Relaxed structures: SnGe3S2Se6

In SnGe3S2Se6, every Sn atom was replaced by Zr or Hf. Each began in the structure of SnGe3S2Se6, and the atoms and the lattice relaxed within its symmetry.

SnGe3S2Se6 (Pm), relaxed in BEEF-vdW (VASP):
{"group": "Pm", "cell": {"a": 6.365, "b": 3.678, "c": 13.228, "beta": 90.22}, "sites": [["Ge", "1a", 0.4154, 0, 0.501], ["Ge", "1b", 0.584, 0.5, 0.0011], ["Ge", "1b", 0.9218, 0.5, 0.4996], ["S", "1a", 0.7355, 0, 0.894], ["S", "1b", 0.2486, 0.5, 0.3979], ["Se", "1a", 0.0854, 0, 0.6146], ["Se", "1a", 0.4254, 0, 0.1181], ["Se", "1a", 0.7512, 0, 0.3854], ["Se", "1b", 0.264, 0.5, 0.8773], ["Se", "1b", 0.5866, 0.5, 0.6139], ["Se", "1b", 0.9026, 0.5, 0.1211], ["Sn", "1a", 0.0795, 0, 0.9984]]}

SnGe3S2Se6 (Pm), relaxed in LDA (VASP):
{"group": "Pm", "cell": {"a": 6.239, "b": 3.599, "c": 11.464, "beta": 90.48}, "sites": [["Ge", "1a", 0.4146, 0, 0.5027], ["Ge", "1b", 0.5847, 0.5, 0.0014], ["Ge", "1b", 0.9208, 0.5, 0.4998], ["S", "1a", 0.7332, 0, 0.8774], ["S", "1b", 0.2488, 0.5, 0.3834], ["Se", "1a", 0.0832, 0, 0.6315], ["Se", "1a", 0.4256, 0, 0.1341], ["Se", "1a", 0.7479, 0, 0.3697], ["Se", "1b", 0.2657, 0.5, 0.8578], ["Se", "1b", 0.5893, 0.5, 0.6305], ["Se", "1b", 0.9061, 0.5, 0.1376], ["Sn", "1a", 0.0801, 0, 0.9967]]}

SnGe3S2Se6 (Pm), relaxed in HSE06+D3(BJ) (our DFT code):
{"group": "Pm", "cell": {"a": 6.184, "b": 3.568, "c": 11.792, "beta": 90.44}, "sites": [["Ge", "1a", 0.4155, 0, 0.5015], ["Ge", "1b", 0.5843, 0.5, 0.0011], ["Ge", "1b", 0.9206, 0.5, 0.4999], ["S", "1a", 0.734, 0, 0.883], ["S", "1b", 0.2483, 0.5, 0.3881], ["Se", "1a", 0.0843, 0, 0.6253], ["Se", "1a", 0.4265, 0, 0.1288], ["Se", "1a", 0.7488, 0, 0.3756], ["Se", "1b", 0.2653, 0.5, 0.8652], ["Se", "1b", 0.5878, 0.5, 0.6245], ["Se", "1b", 0.9044, 0.5, 0.1321], ["Sn", "1a", 0.0803, 0, 0.9976]]}

SnGe3S2Se6 (Pm), relaxed in optB88-vdW (CP2K):
{"group": "Pm", "cell": {"a": 6.417, "b": 3.706, "c": 12.056, "beta": 90.36}, "sites": [["Ge", "1a", 0.4148, 0, 0.502], ["Ge", "1b", 0.5846, 0.5, 0.0017], ["Ge", "1b", 0.9216, 0.5, 0.4994], ["S", "1a", 0.7355, 0, 0.8818], ["S", "1b", 0.2482, 0.5, 0.3863], ["Se", "1a", 0.084, 0, 0.6272], ["Se", "1a", 0.4242, 0, 0.1304], ["Se", "1a", 0.7493, 0, 0.3732], ["Se", "1b", 0.2642, 0.5, 0.8639], ["Se", "1b", 0.588, 0.5, 0.6264], ["Se", "1b", 0.9058, 0.5, 0.1329], ["Sn", "1a", 0.0798, 0, 0.9973]]}

ZrGe3S2Se6 (Pm), relaxed in rVV10 (our DFT code):
{"group": "Pm", "cell": {"a": 6.496, "b": 3.624, "c": 12.279, "beta": 90.64}, "sites": [["Ge", "1a", 0.4078, 0, 0.501], ["Ge", "1b", 0.6156, 0.5, 0.9714], ["Ge", "1b", 0.9137, 0.5, 0.5033], ["S", "1a", 0.7301, 0, 0.1013], ["S", "1b", 0.248, 0.5, 0.6142], ["Se", "1a", 0.0713, 0, 0.3779], ["Se", "1a", 0.4024, 0, 0.868], ["Se", "1a", 0.7454, 0, 0.6291], ["Se", "1b", 0.2551, 0.5, 0.1469], ["Se", "1b", 0.5804, 0.5, 0.377], ["Se", "1b", 0.9406, 0.5, 0.8659], ["Zr", "1a", 0.0895, 0, 0.0214]]}

ZrGe3S2Se6 (Pm), relaxed in LDA (VASP):
{"group": "Pm", "cell": {"a": 6.293, "b": 3.523, "c": 11.736, "beta": 90.29}, "sites": [["Ge", "1a", 0.415, 0, 0.499], ["Ge", "1b", 0.5921, 0.5, 0.9827], ["Ge", "1b", 0.9211, 0.5, 0.5024], ["S", "1a", 0.727, 0, 0.1099], ["S", "1b", 0.2527, 0.5, 0.6154], ["Se", "1a", 0.0805, 0, 0.3733], ["Se", "1a", 0.4002, 0, 0.865], ["Se", "1a", 0.7512, 0, 0.6301], ["Se", "1b", 0.2676, 0.5, 0.1438], ["Se", "1b", 0.5894, 0.5, 0.3732], ["Se", "1b", 0.9226, 0.5, 0.8655], ["Zr", "1a", 0.0806, 0, 0.0173]]}

ZrGe3S2Se6 (Pm), relaxed in HSE06+D3(BJ) (our DFT code):
{"group": "Pm", "cell": {"a": 6.225, "b": 3.529, "c": 12.029, "beta": 90.72}, "sites": [["Ge", "1a", 0.4117, 0, 0.5012], ["Ge", "1b", 0.6209, 0.5, 0.9688], ["Ge", "1b", 0.9158, 0.5, 0.5047], ["S", "1a", 0.7129, 0, 0.0983], ["S", "1b", 0.2523, 0.5, 0.6129], ["Se", "1a", 0.0734, 0, 0.382], ["Se", "1a", 0.4133, 0, 0.868], ["Se", "1a", 0.7483, 0, 0.6262], ["Se", "1b", 0.237, 0.5, 0.1515], ["Se", "1b", 0.581, 0.5, 0.3803], ["Se", "1b", 0.9415, 0.5, 0.864], ["Zr", "1a", 0.0919, 0, 0.0195]]}

HfGe3S2Se6 (Pm), relaxed in rVV10 (our DFT code):
{"group": "Pm", "cell": {"a": 6.479, "b": 3.619, "c": 12.257, "beta": 90.23}, "sites": [["Ge", "1a", 0.4086, 0, 0.5007], ["Ge", "1b", 0.6075, 0.5, 0.9783], ["Ge", "1b", 0.9144, 0.5, 0.5019], ["Hf", "1a", 0.0862, 0, 0.018], ["S", "1a", 0.7363, 0, 0.1056], ["S", "1b", 0.2469, 0.5, 0.6138], ["Se", "1a", 0.0751, 0, 0.3764], ["Se", "1a", 0.4035, 0, 0.8689], ["Se", "1a", 0.745, 0, 0.6284], ["Se", "1b", 0.2583, 0.5, 0.1414], ["Se", "1b", 0.5823, 0.5, 0.376], ["Se", "1b", 0.9359, 0.5, 0.8681]]}

HfGe3S2Se6 (Pm), relaxed in BEEF-vdW (VASP):
{"group": "Pm", "cell": {"a": 6.443, "b": 3.601, "c": 13.449, "beta": 90.08}, "sites": [["Ge", "1a", 0.4073, 0, 0.5018], ["Ge", "1b", 0.6254, 0.5, 0.972], ["Ge", "1b", 0.9143, 0.5, 0.5025], ["Hf", "1a", 0.0906, 0, 0.0184], ["S", "1a", 0.7267, 0, 0.0894], ["S", "1b", 0.2464, 0.5, 0.6032], ["Se", "1a", 0.0771, 0, 0.3895], ["Se", "1a", 0.4101, 0, 0.8822], ["Se", "1a", 0.7455, 0, 0.6155], ["Se", "1b", 0.2322, 0.5, 0.1358], ["Se", "1b", 0.5768, 0.5, 0.3898], ["Se", "1b", 0.9477, 0.5, 0.8771]]}

HfGe3S2Se6 (Pm), relaxed in LDA (VASP):
{"group": "Pm", "cell": {"a": 6.264, "b": 3.509, "c": 11.847, "beta": 90.01}, "sites": [["Ge", "1a", 0.4146, 0, 0.4997], ["Ge", "1b", 0.5903, 0.5, 0.9874], ["Ge", "1b", 0.92, 0.5, 0.5012], ["Hf", "1a", 0.0794, 0, 0.0131], ["S", "1a", 0.7333, 0, 0.1114], ["S", "1b", 0.2501, 0.5, 0.6146], ["Se", "1a", 0.0832, 0, 0.3735], ["Se", "1a", 0.4043, 0, 0.8675], ["Se", "1a", 0.7495, 0, 0.6286], ["Se", "1b", 0.2633, 0.5, 0.1393], ["Se", "1b", 0.5886, 0.5, 0.3738], ["Se", "1b", 0.9234, 0.5, 0.8671]]}

HfGe3S2Se6 (Pm), relaxed in HSE06+D3(BJ) (our DFT code):
{"group": "Pm", "cell": {"a": 6.217, "b": 3.523, "c": 11.904, "beta": 90.16}, "sites": [["Ge", "1a", 0.4173, 0, 0.5005], ["Ge", "1b", 0.59, 0.5, 0.0122], ["Ge", "1b", 0.9215, 0.5, 0.4986], ["Hf", "1a", 0.077, 0, 0.9882], ["S", "1a", 0.7233, 0, 0.8892], ["S", "1b", 0.2532, 0.5, 0.388], ["Se", "1a", 0.0842, 0, 0.6227], ["Se", "1a", 0.4146, 0, 0.1303], ["Se", "1a", 0.7521, 0, 0.3752], ["Se", "1b", 0.2597, 0.5, 0.8619], ["Se", "1b", 0.5888, 0.5, 0.623], ["Se", "1b", 0.9184, 0.5, 0.1328]]}

HfGe3S2Se6 (Pm), relaxed in optB88-vdW (CP2K):
{"group": "Pm", "cell": {"a": 6.42, "b": 3.623, "c": 12.322, "beta": 90.17}, "sites": [["Ge", "1a", 0.4115, 0, 0.4998], ["Ge", "1b", 0.5974, 0.5, 0.9848], ["Ge", "1b", 0.9175, 0.5, 0.501], ["Hf", "1a", 0.0814, 0, 0.015], ["S", "1a", 0.7402, 0, 0.1088], ["S", "1b", 0.2486, 0.5, 0.6124], ["Se", "1a", 0.0791, 0, 0.3759], ["Se", "1a", 0.4041, 0, 0.8708], ["Se", "1a", 0.7483, 0, 0.6261], ["Se", "1b", 0.2584, 0.5, 0.136], ["Se", "1b", 0.5837, 0.5, 0.3758], ["Se", "1b", 0.9299, 0.5, 0.8711]]}
